Orthorhombic Y2PdAg from first principles

Y2PdAg was modelled from Y2PtAg (Amm2) by replacing Pt by Pd.

How was it computed?
Our DFT code relaxed the cell in r2SCAN, with our DFT code's soft PAW datasets, plane waves to 500 eV, Gaussian smearing of 0.1 eV. A copy was also relaxed with the hybrid HSE06 (our DFT code) and PBEsol (our DFT code).

Computing times, on virtual CPUs of a shared AMD EPYC server
Method | k-points | One run
r2SCAN (our DFT code) | 8×11×11 | 87 s on 1 CPU
PBEsol (our DFT code) | 8×11×11 | 72 s on 1 CPU
r2SCAN (our DFT code, second run) | 8×11×11 | 48 s on 1 CPU
HSE06 (our DFT code) | 7×9×9 | 50 s on 6 CPUs
RPA@r2SCAN (VASP) | n/a | not given
One run is the wall time to compute the 4-atom cell from scratch, at fixed geometry with those k-points, plus any analysis of its bands, orbitals and charges, which differs between methods. The RPA's time for a cell covers about twenty starts of its program, on the primitive cell and several k-meshes, which count as one run.

HSE06 tends to make a metal's bands too wide and its moments too large, so a GGA is often nearer to measurement. The density of states is a broadened average over interpolated bands, and can be 20% or more from the value at the Fermi level itself.

Where are the atoms?
The crystal is orthorhombic (Amm2). Its primitive cell in JSON:
{"lattice_angstrom": [[4.6862, 0.0, 0.0], [0.0, 1.8759, 5.3313], [0.0, -1.8759, 5.3313]], "species": ["Y", "Y", "Ag", "Pd"], "fractional": [[0.0, 0.9996, 0.9996], [0.5, 0.7226, 0.7226], [0.5, 0.4424, 0.4424], [0.0, 0.2778, 0.2778]]}

What does the calculation predict?
Property | r2SCAN | HSE06 | PBEsol
Formation energy (eV/atom) | −0.628 | −0.684 | −0.606
Volume per atom (Å³) | 23.43 | 23.70 | 22.62
Bulk modulus (GPa) | n/a | n/a | 81
Density of states at E_F (states/eV per atom) | 0.60 | 0.51 | 0.64
Shear modulus (GPa) | n/a | n/a | 26
Debye temperature from elasticity (K) | n/a | n/a | 224

It has no band gap in r2SCAN, and the states at the Fermi level are mainly Y d. It has none in HSE06 either.

What is known of its stability?
At 0 K, r2SCAN finds no imaginary vibration at the zone centre. The RPA's numerical error is about 5 meV per atom in a crystal with a clear gap and 15 in one without, or at times three times that, so it doesn't resolve smaller differences. In RPA@r2SCAN (VASP), at the r2SCAN geometry, this crystal's formation energy from the elements is −0.589 eV/atom.